Relaxed structures from a DFT study of Al on Ta's site in Ta3N5 (Cmcm)

They can include metastable forms and reference structures, such as a clean host or a free molecule. Learned potentials proposed many of the starting structures, and made any amorphous part.

A periodic cell (AlN50Ta29, charge -2), relaxed in r2SCAN:
80
Lattice="0 -10.2616 0 0 0 10.2984 -9.6807 -5.1308 0" pbc="T T T"
Ta -3.87 -11.636 0.622
Ta -9.679 -6.453 0.642
Ta -5.803 -6.505 0.629
Ta -7.774 -11.655 0.65
Ta -1.898 -6.531 0.659
N -9.68 -12.21 0.765
N -5.808 -12.235 0.762
N -7.748 -7.099 0.752
N -3.876 -7.105 0.754
N -1.935 -1.96 0.757
N -7.744 -9.777 1.23
N -3.866 -9.784 1.223
N -0.001 -9.754 1.223
N -5.814 -4.652 1.223
N -1.942 -4.647 1.228
N -7.76 -12.732 2.572
Al -0.005 -8.32 2.577
Ta -7.755 -8.235 2.572
Ta -3.84 -8.241 2.571
N -1.936 -7.599 2.57
N -5.815 -7.54 2.571
Ta -5.861 -3.11 2.571
Ta -1.953 -3.108 2.57
N -3.872 -2.42 2.572
N -0.003 -2.417 2.572
N -7.738 -9.776 3.918
N -3.869 -9.784 3.923
N 0 -9.764 3.931
N -5.807 -4.652 3.923
N -1.941 -4.646 3.917
N -5.811 -12.235 4.379
N -7.747 -7.097 4.386
N -3.875 -7.106 4.386
N -0.003 -7.082 4.364
N -1.937 -1.964 4.386
Ta -7.779 -11.657 4.491
Ta -3.874 -11.636 4.525
Ta -5.806 -6.504 4.519
Ta -1.903 -6.525 4.493
Ta 0 -1.331 4.514
Ta 0 -8.884 5.721
Ta -7.749 -8.906 5.755
Ta -3.87 -8.889 5.758
Ta -5.808 -3.76 5.758
Ta -1.927 -3.775 5.755
N -7.737 -13.415 5.905
N -9.676 -8.298 5.915
N -5.806 -8.295 5.911
N -1.934 -8.285 5.907
N -3.865 -3.163 5.908
N -7.75 -10.746 6.366
N -3.871 -10.744 6.373
N -5.81 -5.612 6.372
N -1.933 -5.616 6.364
N -0.001 -0.469 6.375
N -5.8 -12.962 7.72
N -9.671 -12.921 7.724
Ta -7.739 -12.268 7.721
Ta -3.854 -12.281 7.724
N -7.737 -7.82 7.724
N -3.865 -7.831 7.723
Ta -9.665 -7.141 7.724
Ta -5.794 -7.149 7.724
Ta -1.907 -7.138 7.725
N -1.929 -2.689 7.72
N -7.736 -10.747 9.078
N -3.87 -10.743 9.069
N -9.676 -5.602 9.073
N -5.803 -5.613 9.07
N -1.931 -5.616 9.075
N -7.736 -13.419 9.539
N -9.679 -8.302 9.528
N -5.807 -8.296 9.536
N -1.935 -8.285 9.54
N -3.866 -3.164 9.537
Ta -7.753 -8.902 9.688
Ta -3.873 -8.888 9.684
Ta 0 -8.881 9.722
Ta -5.81 -3.76 9.684
Ta -1.929 -3.778 9.687

A periodic cell (AlN50Ta29), relaxed in r2SCAN:
80
Lattice="0 -10.2616 0 0 0 10.2984 -9.6807 -5.1308 0" pbc="T T T"
Ta -9.674 -6.809 0.486
Ta -3.879 -11.639 0.641
Ta -5.793 -6.51 0.633
Ta -7.731 -11.689 0.675
N -0.002 -7.328 0.738
Ta -1.944 -6.558 0.678
N -5.823 -12.242 0.756
N -7.722 -7.097 0.775
N -3.855 -7.117 0.753
N -1.955 -1.972 0.768
N -9.675 -13.958 1.114
N -7.768 -9.809 1.229
N -3.855 -9.787 1.225
N -5.828 -4.656 1.222
N -1.916 -4.678 1.231
N -7.752 -12.653 2.604
Ta -7.727 -8.245 2.605
Ta -3.825 -8.242 2.595
N -5.792 -7.557 2.579
N -1.936 -7.517 2.604
Ta -5.869 -3.11 2.594
Ta -1.969 -3.118 2.602
N -3.888 -2.437 2.576
N 0 -2.427 2.558
Al 0 -8.206 2.842
N -7.726 -9.771 3.923
N -3.86 -9.782 3.926
N -0.001 -9.763 3.912
N -5.816 -4.65 3.925
N -1.95 -4.641 3.925
N -5.8 -12.237 4.402
N -7.749 -7.095 4.377
N -3.882 -7.109 4.411
N 0 -7.077 4.434
N -1.932 -1.96 4.373
Ta -7.747 -11.638 4.516
Ta -3.872 -11.63 4.531
Ta -5.804 -6.498 4.523
Ta -1.93 -6.509 4.513
Ta 0 -1.328 4.477
Ta -0.002 -8.871 5.734
Ta -7.74 -8.901 5.765
Ta -3.88 -8.889 5.767
Ta -5.801 -3.761 5.769
Ta -1.941 -3.772 5.765
N -7.733 -13.426 5.909
N -5.821 -8.294 5.91
N -1.942 -8.295 5.911
N -3.855 -3.16 5.907
N 0.001 -3.149 5.907
N -7.722 -10.733 6.372
N -3.865 -10.746 6.376
N -9.678 -5.602 6.392
N -5.815 -5.615 6.375
N -1.967 -5.601 6.373
Ta -9.671 -7.14 7.641
N -5.776 -12.954 7.702
N -9.678 -12.906 7.681
Ta -7.699 -12.276 7.706
Ta -3.849 -12.279 7.718
N -7.762 -7.838 7.745
N -3.899 -7.826 7.704
Ta -5.812 -7.149 7.715
Ta -1.96 -7.142 7.711
N -1.914 -2.707 7.751
N -7.746 -10.77 9.082
N -3.872 -10.768 9.079
N -5.806 -5.635 9.076
N -1.928 -5.64 9.083
N -0.001 -0.536 9.189
N -7.715 -13.431 9.46
Ta -0.004 -8.898 9.489
N -5.798 -8.313 9.543
N -1.965 -8.303 9.459
N -3.883 -3.188 9.542
N -9.677 -8.333 9.599
Ta -7.678 -8.959 9.685
Ta -3.857 -8.919 9.672
Ta -5.831 -3.789 9.675
Ta -2.01 -3.826 9.686

A periodic cell (AlN50Ta29, charge +2), relaxed in r2SCAN:
80
Lattice="0 -10.2616 0 0 0 10.2984 -9.6807 -5.1308 0" pbc="T T T"
Ta -3.875 -11.633 0.641
Ta -9.674 -6.693 0.594
Ta -5.793 -6.501 0.635
Ta -7.74 -11.671 0.657
N -0.001 -7.258 0.735
Ta -1.932 -6.541 0.662
N -5.814 -12.229 0.756
N -7.731 -7.095 0.794
N -3.865 -7.106 0.75
N -1.946 -1.966 0.789
N -7.763 -9.796 1.213
N -3.866 -9.778 1.227
N -1.92 -4.664 1.212
N -5.815 -4.646 1.226
N -0.008 -9.982 1.882
N -7.768 -12.674 2.576
Ta -7.718 -8.278 2.573
Ta -3.841 -8.241 2.576
Al -0.002 -8.043 2.577
N -5.786 -7.561 2.573
N -1.92 -7.526 2.577
Ta -5.858 -3.112 2.576
Ta -1.977 -3.15 2.571
N -0.002 -2.531 2.571
N -3.895 -2.438 2.574
N -0.004 -9.953 3.165
N -7.76 -9.796 3.936
N -3.861 -9.776 3.924
N -1.91 -4.664 3.937
N -5.812 -4.644 3.928
N -7.732 -7.09 4.347
N -5.816 -12.228 4.393
N -0.002 -7.269 4.426
N -3.866 -7.105 4.397
N -1.948 -1.961 4.351
Ta -7.745 -11.672 4.5
Ta -3.877 -11.631 4.511
Ta -9.678 -6.677 4.526
Ta -5.797 -6.499 4.516
Ta -1.932 -6.541 4.491
Ta -7.738 -8.915 5.763
Ta -3.901 -8.895 5.755
Ta -5.782 -3.764 5.758
Ta -1.95 -3.78 5.762
N -7.71 -13.418 5.944
N -5.832 -8.292 5.917
N -1.965 -8.287 5.943
N -9.678 -8.221 5.879
N -3.848 -3.161 5.914
Ta -0.002 -8.695 5.954
N -9.679 -5.512 6.175
N -7.748 -10.739 6.375
N -3.873 -10.739 6.364
N -5.804 -5.608 6.366
N -1.954 -5.607 6.374
N -5.752 -12.91 7.726
Ta -7.598 -12.223 7.731
Ta -3.807 -12.234 7.725
N -7.802 -7.761 7.72
N -3.92 -7.79 7.726
N 0 -7.783 7.738
Ta -5.848 -7.109 7.723
Ta -2.064 -7.088 7.727
Ta -9.667 -6.984 7.714
N -1.871 -2.628 7.72
N -7.729 -10.742 9.077
N -3.868 -10.74 9.084
N -5.799 -5.61 9.08
N -1.948 -5.611 9.078
N -9.677 -5.523 9.246
N -7.712 -13.423 9.513
Ta -0.004 -8.703 9.524
N -5.832 -8.291 9.531
N -1.964 -8.293 9.513
N -9.679 -8.239 9.545
N -3.849 -3.165 9.532
Ta -7.736 -8.916 9.681
Ta -3.902 -8.894 9.693
Ta -5.783 -3.768 9.692
Ta -1.954 -3.782 9.68

A periodic cell (AlN50Ta29, charge +2, atomic moments summing to 1.4 μB), relaxed in r2SCAN:
80
Lattice="0 -10.2616 0 0 0 10.2984 -9.6807 -5.1308 0" pbc="T T T"
Ta -7.732 -11.676 0.65
Ta -3.868 -11.637 0.641
Ta -9.675 -6.655 0.596
Ta -5.803 -6.503 0.636
N -3.868 -7.105 0.745
Ta -1.943 -6.546 0.655
N -5.813 -12.23 0.753
N -0.002 -7.301 0.752
N -7.73 -7.118 0.782
N -1.946 -1.986 0.779
N -7.77 -9.806 1.217
N -3.863 -9.779 1.224
N -1.913 -4.673 1.216
N -5.82 -4.646 1.225
N -0.008 -10.022 1.896
N -7.762 -12.655 2.578
Ta -7.725 -8.281 2.571
Ta -3.84 -8.242 2.575
Al -0.004 -7.947 2.592
N -5.787 -7.564 2.572
N -1.927 -7.508 2.579
Ta -1.971 -3.151 2.57
Ta -5.858 -3.111 2.577
N -0.001 -2.52 2.571
N -3.893 -2.439 2.574
N -0.006 -9.965 3.175
N -7.761 -9.8 3.933
N -3.858 -9.775 3.924
N -1.911 -4.668 3.934
N -5.815 -4.645 3.93
N -5.811 -12.227 4.396
N -0.002 -7.283 4.417
N -7.733 -7.108 4.354
N -3.871 -7.105 4.401
N -1.946 -1.976 4.357
Ta -7.731 -11.668 4.508
Ta -3.869 -11.631 4.511
Ta -9.678 -6.641 4.522
Ta -5.806 -6.501 4.514
Ta -1.946 -6.538 4.501
Ta -7.737 -8.905 5.757
Ta -3.897 -8.897 5.756
Ta -5.784 -3.766 5.761
Ta -1.949 -3.771 5.756
N -7.71 -13.419 5.948
N -5.83 -8.298 5.92
N -1.965 -8.287 5.948
N -9.678 -8.193 5.862
N -3.848 -3.166 5.916
Ta -0.001 -8.699 5.955
N -9.679 -5.509 6.188
N -7.759 -10.735 6.372
N -3.867 -10.743 6.365
N -5.811 -5.611 6.365
N -1.937 -5.602 6.372
N -9.679 -12.908 7.733
N -5.75 -12.906 7.726
Ta -7.598 -12.217 7.729
Ta -3.806 -12.24 7.726
N -7.807 -7.773 7.719
N -3.921 -7.784 7.724
Ta -5.849 -7.116 7.722
Ta -2.063 -7.083 7.727
Ta -9.668 -6.991 7.713
N -1.867 -2.639 7.72
N -7.747 -10.741 9.078
N -3.861 -10.743 9.084
N -5.806 -5.615 9.079
N -1.931 -5.61 9.078
N -9.678 -5.519 9.232
N -7.711 -13.425 9.505
Ta -0.003 -8.71 9.508
N -5.832 -8.3 9.526
N -1.964 -8.293 9.505
N -3.85 -3.173 9.53
N -9.679 -8.212 9.562
Ta -7.739 -8.91 9.69
Ta -3.9 -8.896 9.69
Ta -5.785 -3.773 9.689
Ta -1.952 -3.778 9.69

A periodic cell (AlN50Ta29, charge +4), relaxed in r2SCAN:
80
Lattice="0 -10.2616 0 0 0 10.2984 -9.6807 -5.1308 0" pbc="T T T"
Ta -9.646 -6.747 0.492
Ta -1.88 -6.452 0.516
Ta -3.919 -11.67 0.599
Ta -5.771 -6.467 0.611
N -5.842 -12.225 0.742
Ta -7.758 -11.68 0.694
N -1.973 -1.992 0.731
N -7.699 -7.012 0.795
N -0.088 -7.427 0.998
N -3.722 -7.071 0.966
N -7.811 -9.775 1.22
N -4.059 -9.815 1.173
N -5.787 -4.633 1.228
N -1.846 -4.646 1.229
N -1.07 -10.001 1.693
N -1.902 -9.359 2.08
N -7.626 -12.617 2.615
Ta -7.811 -8.271 2.593
Ta -4.121 -8.31 2.565
N -5.88 -7.656 2.576
Ta -5.78 -3.113 2.603
Ta -1.955 -3.107 2.603
N -3.86 -2.391 2.579
N -0.013 -2.362 2.563
Al -9.329 -13.248 2.772
N -9.467 -14.832 3.858
N -3.878 -9.781 3.947
N -5.78 -4.619 3.94
N -7.755 -9.736 3.957
N -1.93 -4.585 3.957
N -3.748 -7.062 4.18
N -0.08 -7.032 4.236
N -5.793 -12.198 4.432
N -7.698 -7.044 4.375
N -1.899 -1.93 4.394
Ta -7.718 -11.592 4.539
Ta -3.857 -11.625 4.538
Ta -9.608 -6.42 4.471
Ta -5.76 -6.46 4.551
Ta -1.911 -6.379 4.695
Ta -9.659 -13.976 5.671
Ta -3.837 -8.898 5.759
Ta -7.695 -8.835 5.782
Ta -5.803 -3.707 5.771
Ta -1.905 -3.631 5.774
N -7.755 -13.348 5.895
N -9.632 -8.181 5.925
N -5.756 -8.241 5.883
N -1.915 -8.23 5.927
N -3.852 -3.123 5.926
N -7.721 -10.685 6.392
N -3.838 -10.71 6.387
N -5.763 -5.583 6.367
N -1.913 -5.526 6.429
N -0.008 -0.397 6.37
Ta -9.627 -7.049 7.643
N -9.666 -12.939 7.726
N -5.81 -12.925 7.727
Ta -3.847 -12.251 7.709
Ta -7.69 -12.202 7.707
N -7.718 -7.767 7.745
N -3.874 -7.808 7.724
Ta -5.779 -7.094 7.721
Ta -1.986 -7.131 7.712
N -1.885 -2.649 7.755
N -3.84 -10.741 9.05
N -7.771 -10.74 9.103
N -5.754 -5.598 9.093
N -1.912 -5.591 9.073
N -9.657 -5.507 9.264
Ta -0.001 -8.726 9.469
N -1.962 -8.262 9.507
N -3.881 -3.163 9.518
N -7.751 -13.376 9.578
Ta -3.874 -8.928 9.649
N -5.776 -8.263 9.574
N -9.645 -8.242 9.562
Ta -7.674 -8.918 9.682
Ta -5.827 -3.733 9.686
Ta -1.977 -3.708 9.689

A periodic cell (AlN50Ta29, charge +1, atomic moments summing to 0.7 μB), relaxed in r2SCAN:
80
Lattice="0 -10.2616 0 0 0 10.2984 -9.6807 -5.1308 0" pbc="T T T"
Ta -1.864 -6.433 0.487
Ta -7.819 -11.671 0.621
Ta -3.91 -11.659 0.623
Ta -9.667 -6.506 0.589
Ta -5.791 -6.506 0.595
N -0.036 -7.098 0.686
N -1.953 -1.972 0.727
N -5.841 -12.262 0.751
N -7.725 -7.094 0.758
N -3.757 -7.083 0.977
N -9.644 -14.939 1.163
N -7.84 -9.803 1.206
N -3.911 -9.803 1.214
N -5.826 -4.672 1.224
N -1.906 -4.627 1.227
Al -9.351 -13.759 2.507
Ta -7.856 -8.312 2.55
N -5.904 -7.724 2.541
N -7.757 -12.755 2.584
Ta -4.129 -8.289 2.571
Ta -5.85 -3.13 2.56
Ta -1.982 -3.094 2.559
N -3.89 -2.392 2.565
N -0.039 -2.402 2.567
N -0.919 -7.402 3.206
N -7.75 -9.792 3.918
N -3.848 -9.787 3.94
N -5.825 -4.653 3.929
N -2.088 -4.581 3.94
N -9.557 -14.884 3.998
N -3.899 -7.096 4.245
N -0.137 -6.88 4.225
N -5.827 -12.219 4.371
N -7.744 -7.104 4.353
N -1.942 -1.945 4.393
Ta -7.74 -11.664 4.486
Ta -3.875 -11.634 4.519
Ta -9.667 -6.483 4.501
Ta -5.851 -6.487 4.57
Ta -2.075 -6.37 4.614
Ta -0.025 -8.97 5.813
Ta -7.745 -8.904 5.753
Ta -3.867 -8.922 5.772
Ta -5.84 -3.742 5.761
Ta -1.942 -3.669 5.793
N -7.787 -13.392 5.864
N -9.668 -8.259 5.892
N -5.8 -8.286 5.892
N -1.942 -8.261 5.894
N -3.901 -3.131 5.909
N -7.803 -10.751 6.346
N -3.888 -10.741 6.385
N -5.828 -5.61 6.373
N -1.933 -5.543 6.421
N -0.037 -0.5 6.403
N -5.834 -12.977 7.711
Ta -7.763 -12.264 7.708
Ta -3.897 -12.284 7.722
N -7.722 -7.85 7.728
N -3.873 -7.828 7.706
N -0.011 -7.808 7.709
Ta -9.648 -7.168 7.742
Ta -5.776 -7.16 7.729
Ta -1.93 -7.146 7.69
N -1.944 -2.697 7.727
N -0.021 -0.492 9.042
N -7.699 -10.752 9.062
N -3.883 -10.744 9.058
N -5.757 -5.628 9.082
N -1.949 -5.577 9.054
N -7.762 -13.436 9.515
N -9.667 -8.3 9.532
N -1.958 -8.278 9.501
N -3.895 -3.151 9.528
N -5.773 -8.285 9.564
Ta -7.724 -8.91 9.666
Ta -3.854 -8.935 9.685
Ta -0.022 -8.896 9.68
Ta -5.837 -3.752 9.68
Ta -1.947 -3.695 9.685

A periodic cell (AlN50Ta29, charge +3, atomic moments summing to 0.7 μB), relaxed in r2SCAN:
80
Lattice="0 -10.2616 0 0 0 10.2984 -9.6807 -5.1308 0" pbc="T T T"
Ta -7.711 -11.662 0.614
Ta -3.869 -11.626 0.634
Ta -9.674 -6.755 0.572
Ta -5.798 -6.495 0.629
Ta -1.959 -6.533 0.62
N -9.68 -12.39 0.681
N -5.805 -12.233 0.736
N -3.871 -7.11 0.731
N -7.722 -7.081 0.807
N -1.951 -1.951 0.802
N -7.748 -9.794 1.202
N -3.859 -9.773 1.217
N -1.931 -4.664 1.2
N -5.824 -4.641 1.216
N -0.006 -9.739 2.26
N -7.76 -12.614 2.547
Al -0.001 -7.747 2.515
N -1.923 -7.466 2.547
Ta -7.714 -8.285 2.567
Ta -3.842 -8.237 2.559
N -5.778 -7.573 2.569
Ta -1.981 -3.157 2.565
Ta -5.853 -3.106 2.558
N -0.001 -2.523 2.578
N -3.899 -2.45 2.569
N -0.006 -10.075 3.4
N -7.753 -9.805 3.937
N -3.842 -9.784 3.909
N -5.824 -4.653 3.913
N -1.917 -4.673 3.936
N -5.813 -12.241 4.386
N 0 -7.308 4.385
N -7.726 -7.106 4.358
N -3.865 -7.118 4.392
N -1.952 -1.98 4.362
Ta -7.726 -11.684 4.497
Ta -3.875 -11.637 4.5
Ta -1.949 -6.553 4.489
Ta -5.798 -6.508 4.505
Ta -9.677 -6.815 4.627
Ta -3.892 -8.91 5.741
Ta -5.786 -3.78 5.743
Ta -7.704 -8.943 5.767
Ta -1.98 -3.809 5.765
N -7.717 -13.44 5.928
Ta 0 -8.749 5.915
N -9.676 -8.289 5.919
N -5.822 -8.307 5.915
N -1.955 -8.31 5.927
N -3.855 -3.179 5.914
N -9.678 -5.571 6.229
N -7.739 -10.762 6.362
N -3.88 -10.753 6.352
N -5.801 -5.621 6.355
N -1.956 -5.63 6.362
N -9.679 -12.927 7.684
N -5.748 -12.921 7.714
Ta -7.593 -12.244 7.709
Ta -3.807 -12.236 7.718
N -7.809 -7.771 7.734
N -3.921 -7.799 7.713
Ta -5.847 -7.112 7.716
Ta -2.064 -7.108 7.707
Ta -9.667 -6.968 7.745
N -1.862 -2.638 7.734
N -7.723 -10.736 9.045
N -1.952 -5.604 9.046
N -3.862 -10.746 9.076
N -5.798 -5.617 9.072
N -9.677 -5.515 9.29
N -7.709 -13.422 9.492
Ta -0.002 -8.692 9.453
N -5.825 -8.297 9.527
N -1.964 -8.29 9.493
N -3.854 -3.169 9.529
N -9.676 -8.226 9.604
Ta -7.705 -8.922 9.668
Ta -3.896 -8.899 9.678
Ta -5.787 -3.774 9.676
Ta -1.982 -3.787 9.667

A periodic cell (AlN50Ta29, charge -2), relaxed in r2SCAN:
80
Lattice="0 -10.2616 0 0 0 10.2984 -9.6807 -5.1308 0" pbc="T T T"
Ta -7.752 -11.628 0.614
Ta -3.87 -11.636 0.612
Ta -9.679 -6.494 0.622
Ta -5.805 -6.505 0.614
Ta -1.92 -6.499 0.614
N -0.001 -7.088 0.743
N -5.81 -12.234 0.758
N -7.743 -7.096 0.76
N -3.873 -7.103 0.756
N -1.942 -1.965 0.761
N -7.745 -9.778 1.225
N -3.88 -9.783 1.222
N -0.004 -9.779 1.228
N -5.807 -4.651 1.223
N -1.939 -4.647 1.225
N -7.748 -12.694 2.57
Ta -0.014 -8.272 2.622
Ta -7.768 -8.246 2.583
Ta -3.883 -8.244 2.574
N -5.812 -7.564 2.571
N -1.943 -7.567 2.57
Ta -5.826 -3.112 2.58
Ta -1.94 -3.115 2.584
N -0.006 -2.452 2.567
N -3.879 -2.433 2.574
N -7.739 -9.781 3.928
N -3.862 -9.786 3.916
N 0.001 -9.739 3.944
N -5.816 -4.653 3.918
N -1.944 -4.65 3.927
N -5.814 -12.241 4.391
N -7.747 -7.085 4.38
N -3.872 -7.11 4.386
N -0.003 -7.047 4.37
N -1.934 -1.959 4.385
Ta -7.772 -11.658 4.547
Ta -3.868 -11.637 4.535
Ta -5.81 -6.503 4.538
Ta -1.912 -6.525 4.549
Ta -9.679 -6.422 4.562
Ta -7.737 -8.898 5.758
Ta -3.808 -8.887 5.758
Al 0 -8.902 5.788
Ta -5.867 -3.753 5.765
Ta -1.935 -3.766 5.759
N -7.791 -13.44 5.902
N -9.674 -8.311 5.904
N -5.792 -8.293 5.906
N -1.884 -8.309 5.903
N -3.876 -3.165 5.905
N -7.723 -10.744 6.383
N -3.85 -10.746 6.372
N -9.675 -5.605 6.388
N -5.822 -5.614 6.374
N -1.948 -5.614 6.382
N -5.809 -12.972 7.711
Ta -7.757 -12.305 7.701
Ta -3.858 -12.29 7.706
N -7.736 -7.825 7.725
N -3.861 -7.845 7.718
Ta -5.796 -7.159 7.707
Ta -1.898 -7.176 7.703
Ta -9.667 -7.091 7.664
N -1.928 -2.688 7.721
N -9.675 -12.953 7.758
N -7.753 -10.748 9.069
N -3.88 -10.747 9.066
N -9.676 -5.611 9.089
N -5.795 -5.616 9.067
N -1.926 -5.617 9.069
N -7.732 -13.428 9.541
N -5.809 -8.292 9.533
N -1.941 -8.298 9.542
N -3.867 -3.162 9.53
N -9.679 -8.3 9.551
Ta -7.765 -8.893 9.667
Ta -3.878 -8.892 9.672
Ta -0.001 -8.882 9.667
Ta -5.807 -3.763 9.676
Ta -1.921 -3.766 9.668

A periodic cell (AlN50Ta29), relaxed in r2SCAN:
80
Lattice="0 -10.2616 0 0 0 10.2984 -9.6807 -5.1308 0" pbc="T T T"
Ta -7.742 -11.672 0.643
Ta -3.883 -11.642 0.638
Ta -5.788 -6.514 0.641
Ta -1.927 -6.541 0.643
N 0 -7.151 0.741
Ta -9.674 -6.516 0.664
N -5.816 -12.257 0.764
N -7.738 -7.111 0.752
N -3.862 -7.125 0.762
N -1.943 -1.978 0.754
N -9.678 -14.931 1.182
N -7.73 -9.813 1.241
N -3.855 -9.796 1.243
N -5.821 -4.667 1.241
N -1.96 -4.679 1.24
N -0.001 -2.476 2.498
N -7.747 -12.67 2.579
Ta -7.702 -8.282 2.555
Ta -3.862 -8.263 2.591
Ta -0.008 -8.285 2.619
N -5.786 -7.595 2.559
N -1.936 -7.529 2.582
Ta -5.84 -3.133 2.597
Ta -1.995 -3.146 2.556
N -3.897 -2.461 2.563
N 0.001 -9.887 3.816
N -7.755 -9.791 3.942
N -3.855 -9.788 3.941
N -5.829 -4.657 3.942
N -1.913 -4.657 3.94
N -7.707 -7.158 4.347
N -5.809 -12.234 4.398
N -0.002 -7.166 4.434
N -3.873 -7.103 4.396
Ta -9.676 -6.662 4.406
N -1.97 -2.022 4.352
Ta -7.742 -11.648 4.568
Ta -3.865 -11.64 4.552
Ta -5.809 -6.505 4.56
Ta -1.938 -6.514 4.557
N -0.008 -10.1 5.26
Ta -7.724 -8.872 5.764
Ta -3.815 -8.885 5.78
Ta -5.862 -3.751 5.788
Ta -1.952 -3.74 5.763
Al 0 -8.419 5.939
N -5.801 -8.302 5.932
N -3.871 -3.175 5.928
N -7.735 -13.366 5.953
N -1.944 -8.233 5.958
N -9.674 -8.113 5.962
N -3.833 -10.753 6.383
N -7.775 -10.71 6.399
N -5.841 -5.622 6.386
N -1.913 -5.577 6.397
N -5.789 -12.968 7.746
Ta -7.703 -12.274 7.729
Ta -3.865 -12.283 7.736
Ta -5.798 -7.154 7.74
Ta -1.962 -7.14 7.725
N -9.678 -12.905 7.75
N -7.724 -7.853 7.775
N -3.886 -7.833 7.76
N -1.95 -2.708 7.767
Ta -9.675 -7.298 7.937
N -9.678 -5.639 8.957
N -7.68 -10.757 9.092
N -3.881 -10.761 9.09
N -5.802 -5.631 9.09
N -1.986 -5.623 9.093
N -7.744 -13.437 9.535
N -1.933 -8.307 9.537
Ta -0.004 -8.88 9.637
N -5.786 -8.314 9.568
N -3.893 -3.183 9.561
N 0.001 -3.238 9.562
Ta -7.672 -8.935 9.699
Ta -3.86 -8.909 9.693
Ta -5.825 -3.781 9.696
Ta -2.013 -3.803 9.705

A periodic cell (AlN50Ta29, charge +2), relaxed in r2SCAN:
80
Lattice="0 -10.2616 0 0 0 10.2984 -9.6807 -5.1308 0" pbc="T T T"
Ta -7.702 -11.659 0.613
Ta -3.871 -11.635 0.634
Ta -5.8 -6.506 0.636
Ta -1.968 -6.527 0.618
N -9.68 -12.244 0.726
Ta -9.675 -6.496 0.668
N -5.802 -12.252 0.774
N -7.749 -7.11 0.768
N -3.875 -7.121 0.769
N -1.932 -1.981 0.771
N -7.701 -9.814 1.242
N -3.853 -9.793 1.241
N -0.001 -9.776 1.228
N -5.825 -4.662 1.242
N -1.99 -4.681 1.242
Ta -0.006 -8.164 2.477
N 0 -2.521 2.52
N -7.752 -12.692 2.58
Ta -7.673 -8.309 2.553
Ta -3.871 -8.267 2.59
N -5.787 -7.599 2.571
N -1.928 -7.553 2.573
Ta -2.022 -3.177 2.555
Ta -5.83 -3.141 2.594
N -3.896 -2.469 2.583
N -0.005 -9.953 3.86
N -3.853 -9.788 3.94
N -5.839 -4.66 3.945
N -7.745 -9.784 3.958
N -1.913 -4.651 3.957
N -5.82 -12.24 4.4
N -0.001 -7.178 4.397
N -7.717 -7.116 4.362
N -3.86 -7.108 4.391
N -1.963 -1.979 4.371
Ta 0.001 -1.687 4.369
Ta -7.741 -11.649 4.557
Ta -3.89 -11.637 4.551
Ta -5.787 -6.51 4.562
Ta -1.933 -6.515 4.555
N -9.676 -15.139 5.135
Ta -7.71 -8.893 5.792
Ta -3.816 -8.896 5.783
Ta -5.863 -3.761 5.787
Ta -1.971 -3.76 5.794
N -5.799 -8.299 5.929
N -3.876 -3.173 5.926
N -7.756 -13.395 5.958
N -1.924 -8.266 5.957
Al 0 -8.326 5.959
N -9.674 -8.14 5.965
N -3.846 -10.755 6.386
N -7.767 -10.729 6.399
N -5.826 -5.623 6.388
N -1.93 -5.597 6.396
N -5.791 -12.967 7.745
Ta -7.682 -12.273 7.742
Ta -3.869 -12.278 7.734
Ta -5.796 -7.151 7.736
Ta -1.983 -7.141 7.743
N -9.68 -12.905 7.771
N -7.726 -7.849 7.774
N -3.884 -7.837 7.752
N -1.948 -2.709 7.766
Ta -9.674 -7.308 7.954
N -9.679 -5.641 8.989
N -3.872 -10.76 9.094
N -7.669 -10.749 9.093
N -5.806 -5.631 9.091
N -1.998 -5.618 9.092
N -7.741 -13.432 9.546
N -1.934 -8.303 9.547
Ta -0.002 -8.869 9.604
N -5.787 -8.304 9.568
N -3.892 -3.175 9.562
N 0 -3.238 9.572
Ta -7.668 -8.917 9.702
Ta -3.866 -8.91 9.694
Ta -5.817 -3.786 9.695
Ta -2.017 -3.788 9.706

A periodic cell (AlN50Ta29, charge -1, atomic moments summing to 0.7 μB), relaxed in r2SCAN:
80
Lattice="0 -10.2616 0 0 0 10.2984 -9.6807 -5.1308 0" pbc="T T T"
Ta -7.748 -11.631 0.617
Ta -3.872 -11.634 0.612
Ta -9.679 -6.503 0.621
Ta -5.805 -6.505 0.613
Ta -1.925 -6.503 0.615
N -0.001 -7.098 0.745
N -5.809 -12.234 0.758
N -7.744 -7.099 0.761
N -3.875 -7.103 0.757
N -1.942 -1.969 0.759
N -7.751 -9.778 1.224
N -3.882 -9.783 1.221
N -0.007 -9.782 1.236
N -5.809 -4.651 1.223
N -1.931 -4.647 1.222
N -7.748 -12.689 2.571
Ta -0.012 -8.267 2.614
Ta -7.761 -8.245 2.578
Ta -3.881 -8.246 2.572
N -5.811 -7.566 2.571
N -1.944 -7.557 2.57
Ta -5.823 -3.114 2.579
Ta -1.939 -3.114 2.576
N -3.878 -2.433 2.574
N -0.005 -2.437 2.567
N -9.678 -14.869 3.945
N -7.74 -9.783 3.927
N -3.854 -9.785 3.916
N -5.813 -4.653 3.919
N -1.928 -4.649 3.925
N -5.816 -12.242 4.395
N -7.749 -7.092 4.38
N -3.873 -7.11 4.388
N -0.005 -7.064 4.37
N -1.935 -1.964 4.383
Ta -7.771 -11.657 4.542
Ta -3.867 -11.635 4.528
Ta -5.811 -6.502 4.534
Ta -1.921 -6.521 4.54
Ta 0.001 -1.305 4.557
Al -9.678 -14.037 5.81
Ta -7.732 -8.901 5.765
Ta -3.807 -8.888 5.765
Ta -5.87 -3.752 5.771
Ta -1.936 -3.765 5.764
N -7.795 -13.441 5.905
N -9.673 -8.3 5.903
N -5.789 -8.297 5.907
N -1.878 -8.302 5.902
N -3.876 -3.168 5.904
N -7.732 -10.746 6.384
N -3.85 -10.748 6.37
N -5.83 -5.615 6.371
N -1.957 -5.615 6.381
N 0 -0.467 6.388
N -5.809 -12.97 7.711
Ta -7.756 -12.305 7.706
Ta -3.862 -12.289 7.706
N -7.736 -7.829 7.722
N -3.86 -7.845 7.717
Ta -5.798 -7.157 7.708
Ta -1.905 -7.173 7.708
Ta -9.67 -7.092 7.669
N -1.927 -2.69 7.718
N -9.676 -12.962 7.767
N -7.753 -10.747 9.071
N -3.878 -10.748 9.066
N -9.672 -5.605 9.086
N -5.794 -5.616 9.066
N -1.921 -5.615 9.07
N -7.731 -13.423 9.544
N -9.677 -8.285 9.541
N -5.808 -8.29 9.532
N -1.942 -8.294 9.544
N -3.867 -3.163 9.528
Ta -7.758 -8.893 9.664
Ta -3.877 -8.894 9.671
Ta 0 -8.872 9.666
Ta -5.805 -3.765 9.677
Ta -1.925 -3.761 9.666
